Relaxed structures: MgNiP

In MgNiP, every Mg atom was replaced by Al, Zn or Ag. Each began in the structure of MgNiP, and the atoms and the lattice relaxed within its symmetry.

MgNiP (I4/mmm), relaxed in PBEsol (our DFT code):
{"group": "I4/mmm", "cell": {"a": 3.763, "c": 11.746}, "sites": [["Mg", "4e", 0, 0, 0.161], ["Ni", "4c", 0, 0.5, 0], ["P", "4e", 0, 0, 0.3829]]}

MgNiP (I4/mmm), relaxed in LDA (GPAW):
{"group": "I4/mmm", "cell": {"a": 3.732, "c": 11.593}, "sites": [["Mg", "4e", 0, 0, 0.1601], ["Ni", "4c", 0, 0.5, 0], ["P", "4e", 0, 0, 0.3822]]}

MgNiP (I4/mmm), relaxed in r2SCAN+rVV10 (our DFT code):
{"group": "I4/mmm", "cell": {"a": 3.762, "c": 11.742}, "sites": [["Mg", "4e", 0, 0, 0.1598], ["Ni", "4c", 0, 0.5, 0], ["P", "4e", 0, 0, 0.3814]]}

AlNiP (I4/mmm), unstable to distortion according to a learned potential, relaxed in PBEsol (our DFT code):
{"group": "I4/mmm", "cell": {"a": 3.776, "c": 10.96}, "sites": [["Al", "4e", 0, 0, 0.1486], ["Ni", "4c", 0, 0.5, 0], ["P", "4e", 0, 0, 0.3653]]}

AlNiP (I4/mmm), unstable to distortion according to a learned potential, relaxed in LDA (GPAW):
{"group": "I4/mmm", "cell": {"a": 3.755, "c": 10.85}, "sites": [["Al", "4e", 0, 0, 0.1476], ["Ni", "4c", 0, 0.5, 0], ["P", "4e", 0, 0, 0.3651]]}

AlNiP (I4/mmm), unstable to distortion according to a learned potential, relaxed in r2SCAN+rVV10 (our DFT code):
{"group": "I4/mmm", "cell": {"a": 3.779, "c": 10.936}, "sites": [["Al", "4e", 0, 0, 0.147], ["Ni", "4c", 0, 0.5, 0], ["P", "4e", 0, 0, 0.3632]]}

ZnNiP (I4/mmm), relaxed in PBEsol (our DFT code):
{"group": "I4/mmm", "cell": {"a": 3.794, "c": 10.692}, "sites": [["Ni", "4c", 0, 0.5, 0], ["P", "4e", 0, 0, 0.373], ["Zn", "4e", 0, 0, 0.1536]]}

ZnNiP (I4/mmm), relaxed in LDA (GPAW):
{"group": "I4/mmm", "cell": {"a": 3.761, "c": 10.557}, "sites": [["Ni", "4c", 0, 0.5, 0], ["P", "4e", 0, 0, 0.372], ["Zn", "4e", 0, 0, 0.1522]]}

ZnNiP (I4/mmm), relaxed in r2SCAN+rVV10 (our DFT code):
{"group": "I4/mmm", "cell": {"a": 3.798, "c": 10.711}, "sites": [["Ni", "4c", 0, 0.5, 0], ["P", "4e", 0, 0, 0.3727], ["Zn", "4e", 0, 0, 0.1529]]}

AgNiP (I4/mmm), relaxed in PBEsol (our DFT code):
{"group": "I4/mmm", "cell": {"a": 3.761, "c": 11.723}, "sites": [["Ag", "4e", 0, 0, 0.1769], ["Ni", "4c", 0, 0.5, 0], ["P", "4e", 0, 0, 0.3891]]}

AgNiP (I4/mmm), relaxed in LDA (GPAW):
{"group": "I4/mmm", "cell": {"a": 3.73, "c": 11.591}, "sites": [["Ag", "4e", 0, 0, 0.1761], ["Ni", "4c", 0, 0.5, 0], ["P", "4e", 0, 0, 0.3882]]}

AgNiP (I4/mmm), relaxed in r2SCAN+rVV10 (our DFT code):
{"group": "I4/mmm", "cell": {"a": 3.783, "c": 11.795}, "sites": [["Ag", "4e", 0, 0, 0.178], ["Ni", "4c", 0, 0.5, 0], ["P", "4e", 0, 0, 0.3913]]}

ZnNiP (I4/mmm), held on the lattice of MgNiP, relaxed in r2SCAN (our DFT code):
{"group": "I4/mmm", "cell": {"a": 3.773, "c": 11.76}, "sites": [["Ni", "4c", 0, 0.5, 0], ["P", "4e", 0, 0, 0.3752], ["Zn", "4e", 0, 0, 0.1562]]}

ZnNiP (I4/mmm), held on the lattice of MgNiP, relaxed in PBEsol (our DFT code):
{"group": "I4/mmm", "cell": {"a": 3.763, "c": 11.746}, "sites": [["Ni", "4c", 0, 0.5, 0], ["P", "4e", 0, 0, 0.376], ["Zn", "4e", 0, 0, 0.1575]]}

ZnNiP (I4/mmm), held on the lattice of MgNiP, relaxed in LDA (GPAW):
{"group": "I4/mmm", "cell": {"a": 3.732, "c": 11.593}, "sites": [["Ni", "4c", 0, 0.5, 0], ["P", "4e", 0, 0, 0.3748], ["Zn", "4e", 0, 0, 0.1557]]}

ZnNiP (I4/mmm), held on the lattice of MgNiP, relaxed in r2SCAN+rVV10 (our DFT code):
{"group": "I4/mmm", "cell": {"a": 3.762, "c": 11.742}, "sites": [["Ni", "4c", 0, 0.5, 0], ["P", "4e", 0, 0, 0.3748], ["Zn", "4e", 0, 0, 0.1562]]}
